Relaxed structures: Sr2ZrTiO6

A uniaxial stress strained Sr2ZrTiO6 along [001]. Positive strain is tensile. The atoms and the rest of the lattice relaxed, so that the only stress is the imposed one.

Sr2ZrTiO6 (I4/m), -1% uniaxial strain along [001], relaxed in r2SCAN:
{"group": "I4/m", "cell": {"a": 5.659, "c": 8.023}, "sites": [["O", "4e", 0, 0, 0.2575], ["O", "8h", 0.2014, 0.2837, 0.5], ["Sr", "4d", 0, 0.5, 0.25], ["Ti", "2b", 0, 0, 0.5], ["Zr", "2a", 0, 0, 0]]}

Sr2ZrTiO6 (I4/m), -1% uniaxial strain along [001], relaxed in PBEsol:
{"group": "I4/m", "cell": {"a": 5.627, "c": 7.996}, "sites": [["O", "4e", 0, 0, 0.2574], ["O", "8h", 0.1977, 0.2874, 0.5], ["Sr", "4d", 0, 0.5, 0.25], ["Ti", "2b", 0, 0, 0.5], ["Zr", "2a", 0, 0, 0]]}

Sr2ZrTiO6 (I4/m), -0.5% uniaxial strain along [001], relaxed in r2SCAN:
{"group": "I4/m", "cell": {"a": 5.651, "c": 8.064}, "sites": [["O", "4e", 0, 0, 0.2573], ["O", "8h", 0.2004, 0.2844, 0.5], ["Sr", "4d", 0, 0.5, 0.25], ["Ti", "2b", 0, 0, 0.5], ["Zr", "2a", 0, 0, 0]]}

Sr2ZrTiO6 (I4/m), -0.5% uniaxial strain along [001], relaxed in PBEsol:
{"group": "I4/m", "cell": {"a": 5.618, "c": 8.036}, "sites": [["O", "4e", 0, 0, 0.2572], ["O", "8h", 0.1968, 0.2881, 0.5], ["Sr", "4d", 0, 0.5, 0.25], ["Ti", "2b", 0, 0, 0.5], ["Zr", "2a", 0, 0, 0]]}

Sr2ZrTiO6 (I4/m), +0.5% uniaxial strain along [001], relaxed in r2SCAN:
{"group": "I4/m", "cell": {"a": 5.634, "c": 8.145}, "sites": [["O", "4e", 0, 0, 0.2569], ["O", "8h", 0.1986, 0.2859, 0.5], ["Sr", "4d", 0, 0.5, 0.25], ["Ti", "2b", 0, 0, 0.5], ["Zr", "2a", 0, 0, 0]]}

Sr2ZrTiO6 (I4/m), +0.5% uniaxial strain along [001], relaxed in PBEsol:
{"group": "I4/m", "cell": {"a": 5.602, "c": 8.117}, "sites": [["O", "4e", 0, 0, 0.2568], ["O", "8h", 0.195, 0.2895, 0.5], ["Sr", "4d", 0, 0.5, 0.25], ["Ti", "2b", 0, 0, 0.5], ["Zr", "2a", 0, 0, 0]]}

Sr2ZrTiO6 (I4/m), +1% uniaxial strain along [001], relaxed in r2SCAN:
{"group": "I4/m", "cell": {"a": 5.626, "c": 8.186}, "sites": [["O", "4e", 0, 0, 0.2567], ["O", "8h", 0.1977, 0.2866, 0.5], ["Sr", "4d", 0, 0.5, 0.25], ["Ti", "2b", 0, 0, 0.5], ["Zr", "2a", 0, 0, 0]]}

Sr2ZrTiO6 (I4/m), +1% uniaxial strain along [001], relaxed in PBEsol:
{"group": "I4/m", "cell": {"a": 5.594, "c": 8.158}, "sites": [["O", "4e", 0, 0, 0.2566], ["O", "8h", 0.1942, 0.2902, 0.5], ["Sr", "4d", 0, 0.5, 0.25], ["Ti", "2b", 0, 0, 0.5], ["Zr", "2a", 0, 0, 0]]}

Sr2ZrTiO6 (I4/m), +1% uniaxial strain along [001], other dimensions held, relaxed in r2SCAN:
{"group": "I4/m", "cell": {"a": 5.642, "c": 8.186}, "sites": [["O", "4e", 0, 0, 0.2568], ["O", "8h", 0.1988, 0.2856, 0.5], ["Sr", "4d", 0, 0.5, 0.25], ["Ti", "2b", 0, 0, 0.5], ["Zr", "2a", 0, 0, 0]]}

Sr2ZrTiO6 (I4/m), +1% uniaxial strain along [001], other dimensions held, relaxed in PBEsol:
{"group": "I4/m", "cell": {"a": 5.61, "c": 8.158}, "sites": [["O", "4e", 0, 0, 0.2567], ["O", "8h", 0.1952, 0.2892, 0.5], ["Sr", "4d", 0, 0.5, 0.25], ["Ti", "2b", 0, 0, 0.5], ["Zr", "2a", 0, 0, 0]]}
